Relaxed structures: TaMoO4

Shear strain was applied to TaMoO4 between [001] and [010]. The strain is the decrease of the right angle between them, in hundredths of a radian. Only the atoms relaxed in the strained cells.

TaMoO4 (P21/c), +1.12% shear strain between [001] and [010], spin-polarized, relaxed in PBE (VASP):
{"group": "P-1", "cell": {"a": 5.074, "b": 5.079, "c": 5.113, "alpha": 88.06, "beta": 89.98, "gamma": 89.36}, "sites": [["Mo", "1f", 0.5, 0, 0.5], ["Mo", "1g", 0, 0.5, 0.5], ["O", "2i", 0.1567, 0.6657, 0.8495], ["O", "2i", 0.1577, 0.8543, 0.332], ["O", "2i", 0.3412, 0.1661, 0.851], ["O", "2i", 0.3451, 0.3552, 0.3322], ["Ta", "1a", 0, 0, 0], ["Ta", "1e", 0.5, 0.5, 0]]}

TaMoO4 (P21/c), +2.25% shear strain between [001] and [010], spin-polarized, relaxed in PBE (VASP):
{"group": "P-1", "cell": {"a": 5.074, "b": 5.079, "c": 5.113, "alpha": 88.06, "beta": 89.96, "gamma": 88.71}, "sites": [["Mo", "1f", 0.5, 0, 0.5], ["Mo", "1g", 0, 0.5, 0.5], ["O", "2i", 0.1557, 0.6655, 0.8487], ["O", "2i", 0.1592, 0.8537, 0.3318], ["O", "2i", 0.3401, 0.1662, 0.8518], ["O", "2i", 0.3464, 0.3556, 0.3323], ["Ta", "1a", 0, 0, 0], ["Ta", "1e", 0.5, 0.5, 0]]}

TaMoO4 (P21/c), +3.38% shear strain between [001] and [010], spin-polarized, relaxed in PBE (VASP):
{"group": "P-1", "cell": {"a": 5.075, "b": 5.079, "c": 5.113, "alpha": 88.06, "beta": 89.93, "gamma": 88.06}, "sites": [["Mo", "1f", 0.5, 0, 0.5], ["Mo", "1g", 0, 0.5, 0.5], ["O", "2i", 0.1547, 0.6652, 0.8478], ["O", "2i", 0.1606, 0.853, 0.3317], ["O", "2i", 0.339, 0.1663, 0.8524], ["O", "2i", 0.3476, 0.3559, 0.3322], ["Ta", "1a", 0, 0, 0], ["Ta", "1e", 0.5, 0.5, 0]]}
